Relaxed structures: Ga3Al2P2Sb3

In Ga3Al2P2Sb3, every Al atom was replaced by B or In. Each began in the structure of Ga3Al2P2Sb3, and the atoms and the lattice relaxed within its symmetry.

Ga3Al2P2Sb3 (I-4m2), relaxed in r2SCAN (VASP):
{"group": "I-4m2", "cell": {"a": 4.155, "c": 29.368}, "sites": [["Al", "4e", 0, 0, 0.3913], ["Ga", "2a", 0, 0, 0], ["Ga", "4e", 0, 0, 0.196], ["P", "4f", 0, 0.5, 0.6518], ["Sb", "2c", 0, 0.5, 0.25], ["Sb", "4f", 0, 0.5, 0.0539]]}

Ga3B2P2Sb3 (I-4m2), relaxed in PBEsol (VASP):
{"group": "I-4m2", "cell": {"a": 3.831, "c": 28.166}, "sites": [["B", "4e", 0, 0, 0.3944], ["Ga", "2a", 0, 0, 0], ["Ga", "4e", 0, 0, 0.1897], ["P", "4f", 0, 0.5, 0.6412], ["Sb", "2c", 0, 0.5, 0.25], ["Sb", "4f", 0, 0.5, 0.06]]}

Ga3In2P2Sb3 (I-4m2), relaxed in r2SCAN (VASP):
{"group": "I-4m2", "cell": {"a": 4.263, "c": 30.312}, "sites": [["Ga", "2a", 0, 0, 0], ["Ga", "4e", 0, 0, 0.199], ["In", "4e", 0, 0, 0.3903], ["P", "4f", 0, 0.5, 0.6579], ["Sb", "2c", 0, 0.5, 0.25], ["Sb", "4f", 0, 0.5, 0.0509]]}

Ga3In2P2Sb3 (I-4m2), relaxed in PBEsol (VASP):
{"group": "I-4m2", "cell": {"a": 4.248, "c": 30.151}, "sites": [["Ga", "2a", 0, 0, 0], ["Ga", "4e", 0, 0, 0.1989], ["In", "4e", 0, 0, 0.3901], ["P", "4f", 0, 0.5, 0.6579], ["Sb", "2c", 0, 0.5, 0.25], ["Sb", "4f", 0, 0.5, 0.051]]}
